Relaxed structures from a DFT study of Mo on Pb's site in Pb2ZrTiO6 (R3m)

They can include metastable forms and reference structures, such as a clean host or a free molecule. Learned potentials proposed many of the starting structures, and made any amorphous part.

A periodic cell (MoO78Pb25Ti13Zr13, charge +3, atomic moments summing to 0.9 μB), relaxed in r2SCAN:
130
Lattice="11.4679 -3.3105 4.7477 8.6009 1.6552 -9.4954 2.867 8.2762 9.4954" pbc="T T T"
O 9.901 2.332 -7.766
Ti 8.568 1.654 -6.201
O 7.249 0.738 -5.268
O 12.962 0.735 -5.297
O 10.081 0.847 -5.341
O 8.654 3.305 -5.307
Pb 11.397 3.305 -4.808
Zr 17.311 -0.137 -3.917
Zr 11.444 0.007 -3.843
Zr 8.579 5.044 -3.823
O 15.633 -0.722 -2.886
O 5.813 1.72 -2.879
O 17.35 1.733 -2.888
O 11.565 1.777 -2.858
O 10.044 3.987 -2.886
O 7.066 4.088 -2.864
O 12.699 4.266 -2.916
O 12.933 -0.927 -2.828
O 18.68 -0.853 -2.698
Pb 11.532 6.401 -2.68
Pb 14.455 1.5 -2.536
Pb 8.544 1.774 -2.487
Ti 14.32 -1.681 -1.485
Ti 5.718 3.297 -1.522
Ti 11.463 3.268 -1.523
Ti 17.204 3.274 -1.535
O 14.269 -0.003 -0.552
O 4.337 2.331 -0.567
O 10.064 2.439 -0.574
O 15.808 2.419 -0.569
O 7.176 2.506 -0.566
O 18.693 2.545 -0.562
O 17.002 4.943 -0.589
O 11.318 5.07 -0.632
O 2.584 -0.043 -0.518
O 8.52 -0.034 -0.513
O 12.92 2.631 -0.531
O 12.759 7.596 -0.468
Pb 14.507 4.783 -0.163
Pb 17.158 -0.08 -0.068
Pb 11.403 -0.014 -0.052
Pb 8.513 5.006 -0.119
Pb 5.76 0.068 -0.043
Mo 12.252 9.405 0.211
Zr 14.297 1.615 0.837
Zr 2.906 1.73 0.879
Zr 8.588 1.708 0.876
Zr 11.587 6.396 0.933
O 11.474 8.365 1.718
O 11.57 -1.49 1.845
O 14.557 3.39 1.845
O 18.482 5.477 1.849
O 9.816 5.971 1.759
O 4.323 0.643 1.852
O 15.799 0.69 1.885
O 7.058 0.823 1.887
O 10.097 0.777 1.858
O 12.77 0.896 1.906
O 8.73 3.434 1.908
O 7.147 5.622 1.909
O 15.596 5.856 1.869
O 2.944 3.371 1.989
O 12.914 5.565 2.015
Pb 17 3.193 2.208
O 20.297 3.318 2.165
Pb 14.276 -1.608 2.275
Pb 8.51 -1.519 2.295
Pb 11.424 3.123 2.285
Pb 5.7 3.513 2.284
Pb 8.59 8.171 2.267
Pb 14.549 8.235 2.387
Ti 19.786 5.055 3.005
Ti 8.6 4.944 3.25
Ti 11.466 -0.054 3.268
Ti 5.741 0.064 3.257
Ti 14.367 4.954 3.274
O 15.892 4.175 4.132
O 8.545 6.648 4.147
O 19.807 6.639 4.104
O 7.19 -0.677 4.223
O 9.971 -0.732 4.174
O 12.963 -0.693 4.2
O 17.144 1.619 4.174
O 5.606 1.679 4.184
O 11.371 1.661 4.18
O 13.06 3.964 4.23
O 7.235 4.102 4.229
O 4.388 4.329 4.204
O 10.126 4.285 4.166
O 14.307 6.579 4.233
O 18.874 4.044 4.331
Pb 5.536 6.676 4.54
Pb 8.631 1.499 4.658
Pb 14.301 1.729 4.699
Pb 11.46 6.613 4.719
Pb 17.201 6.695 4.713
Zr 5.777 3.27 5.593
Zr 11.488 3.286 5.588
Zr 17.216 3.348 5.594
Zr 8.581 8.238 5.617
O 7.175 2.296 6.634
O 15.666 2.494 6.613
O 11.539 5.027 6.631
O 4.354 7.298 6.556
O 10.059 7.277 6.644
O 12.926 2.341 6.676
O 9.896 2.578 6.661
O 17.311 5.063 6.67
O 7.02 7.479 6.699
O 12.774 7.45 6.663
O 5.726 4.993 6.757
Pb 11.306 -0.094 7.043
Pb 8.781 4.854 6.962
Pb 14.315 5.023 7.083
Ti 5.826 6.544 7.818
Ti 14.287 1.665 8.007
Ti 11.462 6.67 7.996
O 14.265 3.357 8.93
O 10.102 5.611 8.924
O 12.923 5.818 8.938
O 15.809 5.713 8.963
O 7.134 5.901 8.979
O 18.676 5.889 8.958
O 13.008 0.829 9.085
Pb 11.559 3.467 9.2
Zr 8.513 4.997 10.296
Zr 14.273 4.956 10.493
O 12.598 4.129 11.272
O 8.728 6.665 11.407
O 13.923 5.015 13.437

A periodic cell (MoO78Pb25Ti13Zr13, charge +2, atomic moments summing to 1.8 μB), relaxed in r2SCAN:
130
Lattice="11.4679 -3.3105 4.7477 8.6009 1.6552 -9.4954 2.867 8.2762 9.4954" pbc="T T T"
O 9.949 2.5 -7.747
Ti 8.628 1.651 -6.308
O 7.166 0.915 -5.398
O 8.529 3.372 -5.421
O 13.023 0.746 -5.258
O 10.141 1.036 -5.298
Pb 11.427 3.238 -4.765
Zr 11.49 -0.034 -3.873
Zr 17.236 0.004 -3.9
Zr 8.586 4.923 -3.865
O 18.995 -0.996 -3.3
O 5.871 1.745 -2.863
O 11.634 1.713 -2.855
O 13.001 -0.92 -2.816
O 15.799 -0.913 -2.842
O 17.382 1.694 -2.79
O 10.079 3.952 -2.848
O 7.042 4.134 -2.842
O 12.818 4.128 -2.766
Pb 11.36 6.735 -2.481
Pb 8.514 1.576 -2.446
Pb 14.246 1.661 -2.435
Ti 5.76 3.321 -1.488
Ti 17.166 3.292 -1.475
Ti 11.439 3.354 -1.492
Ti 14.307 -1.662 -1.433
O 14.354 0.002 -0.569
O 2.258 0.062 -0.579
O 4.348 2.327 -0.576
O 17.059 5.016 -0.604
O 8.495 -0.01 -0.535
O 10.12 2.29 -0.541
O 12.885 2.412 -0.518
O 7.225 2.519 -0.533
O 15.798 2.453 -0.506
O 18.677 2.624 -0.514
O 11.348 4.873 -0.461
O 12.947 7.263 -0.547
O 10.025 7.466 -0.528
Pb 11.458 0.242 -0.287
Pb 5.853 -0.062 -0.057
Pb 17.181 -0.07 -0.044
Pb 8.634 5.025 -0.016
Pb 14.263 4.965 -0.026
Zr 14.357 1.642 0.907
Zr 8.605 1.676 0.904
Zr 3.036 1.752 0.939
Zr 17.154 6.608 0.884
Zr 11.454 6.747 0.88
O 18.654 5.626 1.847
O 4.356 0.594 1.908
O 10.102 0.554 1.878
O 12.824 0.601 1.884
O 15.818 0.668 1.918
O 7.074 0.831 1.905
O 14.354 3.349 1.942
O 20.087 3.339 1.926
O 8.709 3.39 1.933
O 12.896 5.611 1.892
O 7.23 5.678 1.932
O 9.948 5.776 1.901
O 15.618 5.776 1.894
O 3.062 3.383 2.034
O 11.696 8.289 2.075
Pb 8.435 -1.673 2.25
Pb 11.492 3.604 2.23
Pb 14.342 -1.63 2.271
Pb 17.263 3.308 2.317
Pb 8.507 8.305 2.34
Pb 14.267 8.339 2.263
Pb 5.815 3.391 2.368
O 11.696 -2.029 2.562
Ti 11.447 0.179 3.165
Ti 5.741 0.01 3.282
Ti 8.626 4.996 3.286
Ti 14.346 4.989 3.271
Ti 20.064 4.979 3.267
O 19.902 6.636 4.11
O 7.313 -0.714 4.215
O 17.142 1.619 4.229
O 5.676 1.667 4.201
O 11.396 1.681 4.182
O 7.273 4.055 4.243
O 12.97 4.066 4.235
O 18.648 4.085 4.212
O 15.784 4.158 4.218
O 10.134 4.287 4.221
O 14.246 6.633 4.186
O 8.578 6.651 4.217
O 10.262 -0.955 4.302
O 4.414 4.312 4.274
O 12.876 -0.717 4.43
Mo 11.772 -2.353 4.686
Pb 8.546 1.699 4.726
Pb 14.36 1.852 4.703
Pb 5.61 6.561 4.701
Pb 11.424 6.63 4.734
Pb 17.265 6.613 4.747
Zr 11.464 3.345 5.645
Zr 5.707 3.312 5.685
Zr 17.215 3.323 5.659
Zr 8.534 8.254 5.676
O 7.231 2.305 6.611
O 12.971 2.372 6.649
O 9.918 2.516 6.639
O 15.657 2.505 6.642
O 4.285 7.079 6.568
O 10.116 7.387 6.629
O 5.97 5.034 6.721
O 17.279 5.047 6.711
O 11.616 5.078 6.687
O 12.832 7.491 6.706
O 6.983 7.596 6.769
Pb 11.411 0.144 7.062
Pb 8.496 4.933 7.068
Pb 14.282 4.97 7.139
Ti 14.335 1.671 8.037
Ti 5.638 6.644 8.04
Ti 11.475 6.601 8.046
O 14.327 3.355 8.94
O 12.966 0.84 9.014
O 10.049 5.775 8.963
O 18.679 5.856 8.981
O 15.82 5.806 9.11
O 12.945 5.889 9.063
O 7.138 6.013 9.052
Pb 11.421 3.247 9.469
Zr 14.314 4.988 10.483
O 12.786 3.993 11.363
O 8.825 6.669 11.444

A periodic cell (MoO36Pb11Ti6Zr6, charge +2, atomic moments summing to 1.8 μB), relaxed in r2SCAN:
60
Lattice="5.7339 -6.621 -4.7477 -2.867 8.2762 -4.7477 5.7339 6.621 4.7477" pbc="T T T"
O 4.156 2.325 -7.688
O 3.13 -0.019 -7.524
Ti 2.849 1.633 -6.195
O 2.728 3.327 -5.405
O 5.584 -1.618 -5.311
O 4.272 1 -5.169
O 4.372 5.777 -5.237
O 1.317 5.952 -5.154
O 7.345 6.376 -5.058
Pb 5.637 3.178 -4.796
Mo -2.479 7.729 -4.392
Zr 8.551 4.802 -3.903
Zr 2.843 4.956 -3.916
Zr 5.627 -0.036 -3.838
O 7.427 8.682 -3.272
O 7.122 -1.022 -2.874
O 4.266 3.885 -2.9
O 1.307 4.118 -2.851
O 1.462 8.901 -2.894
O 4.255 9.059 -2.875
O 5.907 1.712 -2.819
O 6.998 4.167 -2.819
O 2.96 6.636 -2.782
O 4.092 -0.762 -2.693
Pb 6.04 -3.233 -2.534
Pb 8.464 1.627 -2.504
Pb 0.097 6.51 -2.486
Pb 5.631 6.57 -2.486
Pb 2.679 1.725 -2.45
Ti 2.87 -1.715 -1.554
Ti -0.046 3.295 -1.452
Ti 5.654 3.275 -1.492
Ti 2.829 8.231 -1.512
Ti 8.707 -1.588 -1.449
O 8.342 0.097 -0.659
O 4.286 2.298 -0.56
O 5.539 4.944 -0.594
O 7.127 7.418 -0.611
O 2.765 9.956 -0.613
O 2.186 -0.014 -0.503
O 9.963 2.56 -0.529
O 1.426 2.681 -0.457
O 1.454 7.379 -0.512
O 4.273 7.52 -0.503
O 4.146 12.56 -0.467
O 7.139 2.63 -0.445
Pb 8.455 4.825 -0.166
Pb 5.835 -0.004 -0.074
Pb 2.762 5.024 -0.096
Pb 5.715 9.837 -0.005
Zr 8.74 1.564 0.848
Zr 2.884 1.644 0.889
Zr 5.668 6.585 0.886
O 7.127 5.521 1.765
O 4.327 10.596 1.849
O 4.088 5.768 1.878
O 5.831 8.319 1.948
Pb 5.981 3.235 2.129
O 2.849 3.294 2.059
O 8.568 3.292 2.062

A periodic cell (MoO36Pb11Ti6Zr6, charge +2, atomic moments summing to 1.8 μB), relaxed in r2SCAN:
60
Lattice="5.7339 -6.621 -4.7477 -2.867 8.2762 -4.7477 5.7339 6.621 4.7477" pbc="T T T"
O 3.898 2.539 -7.889
Ti 2.865 1.688 -6.164
O 4.286 0.79 -5.405
O 7.197 5.558 -5.445
O 1.466 5.759 -5.364
O 4.443 5.782 -5.177
O 4.671 -4.508 -5.07
O 5.634 -1.796 -5.122
O 2.794 3.218 -5.145
Pb 5.945 3.443 -4.986
Pb 3.029 -1.545 -4.919
Pb 0.125 3.495 -4.943
Mo 8.058 8.661 -4.314
Zr 8.65 5.057 -3.958
Zr 5.831 0.052 -3.873
Zr 2.938 5.033 -3.936
O 8.327 6.927 -3.174
O 5.712 1.821 -2.918
O 1.193 4.282 -2.895
O 6.935 4.305 -2.886
O 2.741 6.769 -2.894
O 4.252 -0.812 -2.829
O 4.08 9.182 -2.795
O 7.246 -0.799 -2.654
Pb 8.807 1.901 -2.741
O 1.295 9.051 -2.719
O 7.082 9.14 -2.687
Pb 5.546 -3.071 -2.646
Pb 3.108 1.811 -2.558
O 4.177 4.076 -2.647
Pb 0.214 6.738 -2.568
Pb 5.81 6.577 -2.54
Ti 0.147 3.367 -1.563
Ti 5.783 3.368 -1.552
Ti 8.612 -1.65 -1.54
Ti 2.809 -1.577 -1.533
Ti 2.904 8.291 -1.503
O 7.299 2.526 -0.676
O 1.627 2.605 -0.728
O 1.45 7.293 -0.575
O 7.227 7.323 -0.578
O 2.981 -0.071 -0.458
O 4.435 2.342 -0.504
O 5.672 4.907 -0.461
O 4.254 7.403 -0.544
O 4.414 12.253 -0.534
O 2.739 9.741 -0.266
O 9.073 -0.192 -0.248
Pb 5.485 0.05 -0.16
Pb 3.025 5.06 -0.188
Zr 2.801 1.714 0.811
Zr 8.384 1.735 0.85
Zr 5.79 6.696 0.889
O 8.724 3.438 1.797
O 5.661 8.468 1.825
O 2.872 3.439 1.855
O 4.29 5.725 1.911
O 7.2 5.722 1.998
Pb 5.594 3.557 2.098
O 4.113 10.691 2.146

A periodic cell (MoO36Pb11Ti6Zr6, atomic moments summing to 1.8 μB), relaxed in r2SCAN:
60
Lattice="5.7339 -6.621 -4.7477 -2.867 8.2762 -4.7477 5.7339 6.621 4.7477" pbc="T T T"
O 3.906 2.565 -7.715
Ti 2.829 1.667 -6.196
O 4.265 0.77 -5.36
O 7.138 5.593 -5.412
O 4.358 5.718 -5.267
O 1.51 5.856 -5.346
O 5.69 -1.706 -5.245
O 2.739 3.217 -5.153
Pb 0.056 3.352 -4.876
Pb 2.972 -1.503 -4.838
Pb 5.829 3.416 -4.834
Mo 7.943 8.662 -4.261
Zr 5.814 0.046 -3.894
Zr 2.891 4.974 -3.895
Zr 8.617 5.062 -3.94
O 8.358 6.874 -3.059
O 4.227 -0.809 -2.895
O 5.697 1.783 -2.887
O 6.991 4.199 -2.885
O 1.185 4.258 -2.909
O 2.74 6.742 -2.871
O 1.358 9.117 -2.802
O 4.074 9.123 -2.845
O 7.19 -0.903 -2.729
O 4.265 4.067 -2.75
Pb 5.676 -3.027 -2.503
Pb 3.054 1.639 -2.504
Pb 8.757 1.902 -2.545
Pb 0.172 6.575 -2.479
O 6.951 8.978 -2.517
Pb 5.794 6.587 -2.426
Ti 2.779 -1.681 -1.516
Ti 8.634 -1.623 -1.496
Ti 0.064 3.311 -1.523
Ti 5.75 3.311 -1.495
Ti 2.928 8.278 -1.49
O 1.559 2.579 -0.679
O 7.244 2.5 -0.627
O 1.442 7.377 -0.57
O 2.961 -0.021 -0.534
O 10.223 2.246 -0.493
O 4.383 2.401 -0.518
O 5.641 4.907 -0.463
O 7.236 7.229 -0.486
O 4.305 7.451 -0.545
O 8.877 -0.147 -0.354
O 2.787 9.857 -0.443
O 4.444 12.293 -0.441
Pb 5.501 0.006 -0.073
Pb 2.967 4.922 -0.088
Zr 2.684 1.586 0.822
Zr 8.507 1.714 0.881
Zr 5.76 6.607 0.94
O 2.918 3.396 1.785
O 5.71 8.43 1.824
O 8.711 3.427 1.907
O 4.187 5.76 1.917
O 7.224 5.726 2.003
Pb 5.428 3.129 2.133
O 4.146 10.669 2.068

A periodic cell (MoO36Pb11Ti6Zr6, charge -4), relaxed in r2SCAN:
60
Lattice="5.7339 -6.621 -4.7477 -2.867 8.2762 -4.7477 5.7339 6.621 4.7477" pbc="T T T"
O 4.337 2.013 -7.721
Ti 2.847 1.759 -6.476
O 5.758 -1.723 -5.282
O 4.288 0.725 -5.291
O 2.909 3.242 -5.281
O 7.135 5.696 -5.323
O 1.266 5.746 -5.155
O 4.403 5.805 -5.164
Pb 2.817 -1.288 -5.032
Pb 5.672 3.329 -4.749
Mo 5.699 -5.307 -4.22
Zr 5.717 -0.046 -3.919
Zr 2.815 4.913 -3.93
Zr 8.56 5.024 -3.902
O 4.151 -0.828 -2.902
O 7.343 -0.816 -2.913
O 5.67 1.694 -2.862
O 7.088 3.968 -2.901
O 4.377 4.068 -2.874
O 2.786 6.682 -2.887
O 7.077 8.691 -2.944
O 4.284 8.903 -2.854
O 1.569 9.132 -2.866
O 1.389 4.012 -2.83
Pb 5.716 -3.191 -2.648
O 8.552 6.481 -2.591
Pb 2.964 1.534 -2.528
Pb 8.531 1.6 -2.485
Pb -0.103 6.534 -2.516
Pb 5.65 6.762 -2.524
Ti 2.803 -1.68 -1.491
Ti 8.567 -1.631 -1.467
Ti -0.005 3.232 -1.472
Ti 5.723 3.304 -1.487
Ti 2.821 8.279 -1.545
O 1.447 2.166 -0.755
O 9.935 2.285 -0.709
O 3.103 -0.011 -0.584
O 8.499 -0.016 -0.607
O 7.111 2.408 -0.56
O 4.273 2.51 -0.57
O 4.215 7.313 -0.565
O 1.416 7.461 -0.563
O 2.946 9.896 -0.568
O 5.741 4.899 -0.504
O 7.149 7.389 -0.516
O 4.256 12.465 -0.501
Pb 2.954 5.038 -0.062
Pb 5.671 -0.033 -0.036
Pb 5.668 9.985 -0.003
Zr 2.774 1.636 0.811
Zr 8.619 1.74 0.866
Zr 5.75 6.642 0.882
O 5.597 8.399 1.792
O 2.917 3.375 1.858
O 4.254 5.664 1.875
O 7.237 5.814 1.943
O 4.392 10.76 1.867
O 8.512 3.374 1.995
Pb 5.559 3.343 2.278

A periodic cell (MoO36Pb11Ti6Zr6, charge -3, atomic moments summing to 0.9 μB), relaxed in r2SCAN:
60
Lattice="5.7339 -6.621 -4.7477 -2.867 8.2762 -4.7477 5.7339 6.621 4.7477" pbc="T T T"
O 4.326 2.085 -7.672
Ti 2.877 1.654 -6.423
O 2.948 3.32 -5.424
O 5.812 -1.748 -5.276
O 4.326 0.727 -5.287
O 7.186 5.708 -5.344
O 1.308 5.789 -5.189
O 4.457 5.85 -5.162
Pb 2.818 -1.355 -5.021
Pb 5.731 3.314 -4.803
Mo 5.728 -5.291 -4.222
Zr 2.868 4.926 -3.975
Zr 5.74 -0.057 -3.934
Zr 8.591 5.025 -3.932
O 4.16 -0.853 -2.9
O 7.383 -0.761 -2.913
O 5.691 1.684 -2.872
O 1.426 4.015 -2.903
O 4.403 4.048 -2.914
O 7.128 3.954 -2.932
O 2.867 6.659 -2.901
O 7.15 8.741 -2.867
O 4.306 8.905 -2.891
O 1.542 9.049 -2.874
Pb 5.779 -3.167 -2.584
O 8.595 6.474 -2.607
Pb 5.591 6.746 -2.588
Pb 3.025 1.624 -2.525
Pb 8.511 1.6 -2.511
Pb -0.052 6.599 -2.525
Ti 0.021 3.264 -1.616
Ti 2.838 8.316 -1.563
Ti 2.873 -1.619 -1.519
Ti 8.649 -1.631 -1.497
Ti 5.763 3.308 -1.517
O 1.447 2.301 -0.723
O 10.014 2.402 -0.702
O 3.029 0.023 -0.618
O 8.601 0.007 -0.631
O 7.157 2.414 -0.583
O 4.285 2.522 -0.585
O 5.809 4.915 -0.58
O 4.272 7.307 -0.606
O 1.452 7.44 -0.57
O 4.284 12.428 -0.56
O 7.259 7.382 -0.455
O 2.991 9.858 -0.54
Pb 2.937 5.042 -0.084
Pb 5.68 10.039 -0.124
Pb 5.76 0.01 -0.031
Zr 2.814 1.663 0.822
Zr 8.695 1.716 0.838
Zr 5.761 6.678 0.819
O 4.31 5.607 1.826
O 5.636 8.405 1.764
O 4.476 10.801 1.811
O 2.788 3.387 1.872
O 7.19 5.683 1.893
O 8.569 3.342 1.981
Pb 5.829 3.574 2.224

A periodic cell (MoO36Pb11Ti6Zr6, charge +1, atomic moments summing to 2.7 μB), relaxed in r2SCAN:
60
Lattice="5.7339 -6.621 -4.7477 -2.867 8.2762 -4.7477 5.7339 6.621 4.7477" pbc="T T T"
O 4.14 2.245 -7.835
Ti 2.823 1.692 -6.205
O 5.719 -1.586 -5.383
O 2.86 3.369 -5.397
O 4.317 0.97 -5.294
O 1.378 5.874 -5.288
O 4.299 5.851 -5.289
O 7.213 6.219 -5.093
Pb 5.618 3.26 -4.804
Mo 8.596 7.754 -4.35
Zr 5.66 0.009 -3.916
Zr 8.566 4.84 -3.929
Zr 2.826 5.018 -3.914
O 7.276 8.836 -3.053
O 4.198 -0.971 -2.92
O 7.148 -0.941 -2.901
O 1.361 4.096 -2.897
O 4.339 4.056 -2.902
O 7.052 4.079 -2.898
O 1.463 9.043 -2.859
O 4.172 9.136 -2.934
O 5.772 1.725 -2.808
O 2.906 6.726 -2.81
O 8.628 6.609 -2.725
Pb 5.775 -3.095 -2.479
Pb 8.405 1.598 -2.522
Pb 2.729 1.773 -2.478
Pb -0.09 6.549 -2.546
Pb 5.648 6.621 -2.461
Ti 8.639 -1.607 -1.498
Ti 2.828 -1.534 -1.508
Ti -0.048 3.309 -1.504
Ti 5.674 3.34 -1.501
Ti 2.817 8.249 -1.531
O 2.953 0.13 -0.682
O 8.374 0.116 -0.672
O 2.888 10.042 -0.659
O 1.451 2.618 -0.55
O 5.707 5.044 -0.603
O 4.317 7.574 -0.552
O 4.292 2.575 -0.492
O 7.128 2.607 -0.511
O 9.998 2.599 -0.524
O 1.475 7.527 -0.474
O 7.147 7.554 -0.523
O 4.191 12.83 -0.372
Pb 5.752 0.045 -0.104
Pb 2.755 4.912 -0.066
Pb 8.499 4.906 -0.072
Pb 5.74 9.85 -0.062
Zr 8.663 1.643 0.816
Zr 2.828 1.656 0.868
Zr 5.664 6.62 0.901
O 4.4 10.735 1.834
O 4.118 5.812 1.891
O 7.221 5.751 1.854
O 5.774 8.387 1.92
O 8.442 3.34 1.969
O 2.823 3.376 1.989
Pb 5.931 3.136 2.087

A periodic cell (MoO36Pb11Ti6Zr6, charge +1, atomic moments summing to 2.7 μB), relaxed in r2SCAN:
60
Lattice="5.7339 -6.621 -4.7477 -2.867 8.2762 -4.7477 5.7339 6.621 4.7477" pbc="T T T"
O 4.109 2.153 -7.833
Ti 2.829 1.702 -6.361
Pb 3.05 -1.546 -5.319
O 4.223 0.695 -5.35
O 2.986 3.264 -5.323
O 1.278 5.677 -5.262
O 4.143 5.892 -5.29
O 5.769 -1.79 -5.221
O 6.953 5.732 -5.188
Pb 5.71 3.412 -4.797
Zr 5.695 0.042 -3.914
Zr 2.82 4.997 -3.902
Zr 8.572 5.033 -3.919
O 4.318 4.106 -2.861
O 4.111 9.069 -2.869
O 4.165 -0.975 -2.846
O 7.116 -0.898 -2.828
O 5.53 1.707 -2.798
O 1.357 3.913 -2.836
O 7.051 3.979 -2.821
O 2.696 6.708 -2.83
O 7.101 9.046 -2.708
O 1.38 9.101 -2.731
Pb 5.907 -3.14 -2.563
Pb 3.003 1.84 -2.588
O 8.249 6.531 -2.565
Pb 0.084 6.77 -2.567
Pb 8.671 1.719 -2.539
Pb 5.825 6.671 -2.476
Ti 2.958 -1.738 -1.639
Ti 8.608 -1.61 -1.495
Ti -0.03 3.275 -1.531
Ti 5.752 3.345 -1.48
Ti 2.863 8.286 -1.513
O 1.189 2.091 -0.588
O 2.902 -0.049 -0.462
O 8.452 0.011 -0.51
O 4.146 2.604 -0.526
O 9.871 2.553 -0.539
O 5.743 4.994 -0.505
O 4.173 7.387 -0.522
O 1.397 7.458 -0.505
O 2.935 9.974 -0.543
Mo 0.919 -0.053 -0.414
O 6.972 2.431 -0.441
O 7.061 7.598 -0.393
O 4.127 12.746 -0.364
Pb 5.913 0.014 -0.158
Pb 2.857 5.15 -0.103
Pb 5.801 9.795 -0.132
Zr 8.649 1.656 0.845
Zr 2.906 1.723 0.865
Zr 5.735 6.618 0.906
O 5.368 8.414 1.837
O 4.097 5.732 1.91
O 2.614 3.361 1.968
O 8.269 3.365 2.03
O 4.252 10.84 2.059
Pb 5.863 3.158 2.195
O 7.034 5.988 2.305

A periodic cell (MoO36Pb11Ti6Zr6, charge +3, atomic moments summing to 0.9 μB), relaxed in r2SCAN:
60
Lattice="5.7339 -6.621 -4.7477 -2.867 8.2762 -4.7477 5.7339 6.621 4.7477" pbc="T T T"
Ti 2.726 1.594 -6.021
O 2.942 3.347 -5.393
O 1.595 5.94 -5.353
O 5.768 -1.538 -5.349
O 4.31 0.924 -5.34
O 7.464 6.222 -5.192
O 4.357 -3.918 -5.112
O -1.245 5.742 -5.127
O 4.553 5.904 -4.998
Pb 2.995 -1.693 -4.869
Pb 5.75 3.249 -4.888
Mo 7.964 7.97 -4.291
Zr 2.852 4.953 -3.972
Zr 5.798 0.036 -3.857
Zr 8.599 4.918 -3.863
O 4.24 -0.97 -2.996
O 1.248 4.149 -2.978
O 6.974 4.158 -2.878
O 5.565 1.763 -2.78
O 8.474 6.793 -2.797
O 1.302 8.948 -2.838
O 7.206 8.972 -2.804
O 4.131 9.094 -2.805
Pb 5.455 -3.185 -2.661
O 4.235 4.116 -2.699
O 2.826 6.666 -2.748
O 7.197 -0.885 -2.646
Pb 2.999 1.742 -2.531
Pb 5.394 6.469 -2.513
Pb 0.143 6.593 -2.489
Pb 8.871 1.696 -2.426
Ti 8.53 -1.74 -1.614
Ti 2.809 -1.614 -1.484
Ti 0.051 3.349 -1.451
Ti 5.776 3.36 -1.511
Ti 2.835 8.339 -1.486
O 3.166 0.081 -0.699
O 1.614 2.825 -0.58
O 7.192 2.57 -0.515
O 5.665 5.019 -0.545
O 1.412 7.527 -0.475
O 4.227 7.53 -0.462
O 2.704 10.027 -0.549
O 9.069 0.127 -0.448
O 4.347 2.559 -0.372
Pb 2.96 5.044 -0.31
O 7.213 7.521 -0.238
Pb 5.566 -0.072 -0.125
Pb 5.645 9.991 -0.04
O 0.865 0.536 0.371
Zr 2.889 1.709 0.706
Zr 8.441 1.712 0.893
Zr 5.714 6.612 0.974
O 4.172 5.631 1.842
O 8.712 3.34 2.026
O 7.174 5.605 1.994
O 4.274 10.666 1.971
O 5.596 8.344 2.05
O 2.879 3.244 2.179
Pb 5.697 3.476 2.25

A periodic cell (MoO36Pb11Ti6Zr6, charge +3, atomic moments summing to 0.9 μB), relaxed in r2SCAN:
60
Lattice="5.7339 -6.621 -4.7477 -2.867 8.2762 -4.7477 5.7339 6.621 4.7477" pbc="T T T"
O 4.154 2.663 -7.545
Ti 2.808 1.771 -6.08
O 4.289 0.782 -5.447
O 7.058 5.597 -5.366
O 4.232 5.76 -5.283
O 1.359 5.876 -5.151
O 5.639 -1.906 -5.028
O 2.7 3.197 -5.007
Pb 5.829 3.452 -4.871
Mo 6.001 -6.021 -4.336
Zr 8.641 4.961 -4.011
Zr 5.595 0.056 -3.912
O 8.742 7.116 -3.907
Zr 2.863 4.964 -3.834
O 0.182 1.787 -2.968
O 5.918 1.827 -2.912
O 2.934 6.757 -2.852
O 7.389 9.016 -2.869
O 7.136 -0.824 -2.846
O 4.445 4.172 -2.801
O 7.136 4.355 -2.814
O 4.21 9.212 -2.752
O 4.211 -0.739 -2.651
O 1.393 8.973 -2.728
Pb 5.759 -2.976 -2.571
Pb 0.171 6.799 -2.606
Pb 2.6 1.537 -2.487
Pb 8.418 1.493 -2.546
O 1.415 4.17 -2.54
Pb 5.691 6.466 -2.496
Ti 5.737 3.313 -1.55
Ti -0.012 3.379 -1.579
Ti 2.83 -1.656 -1.457
Ti 8.652 -1.696 -1.51
Ti 2.878 8.252 -1.489
O 4.39 12.054 -0.737
O 4.41 2.408 -0.553
O 7.333 2.575 -0.591
O 1.466 7.268 -0.569
O 7.218 7.319 -0.643
O 8.377 -0.08 -0.486
O 1.368 2.2 -0.475
O 5.772 4.928 -0.494
O 4.31 7.463 -0.525
O 10.429 1.847 -0.433
O 2.781 9.833 -0.397
O 2.379 -0.116 -0.332
Pb 5.921 -0.149 -0.176
Pb 5.647 9.835 -0.171
Pb 8.425 4.915 -0.147
Pb 2.702 5.088 -0.104
Zr 8.627 1.607 0.844
Zr 3.059 1.767 0.832
Zr 5.663 6.575 0.906
O 8.711 3.414 1.778
O 2.745 3.453 1.839
O 7.224 5.711 1.898
O 4.142 5.815 1.971
O 4.355 10.727 2.019
Pb 5.946 3.277 2.145
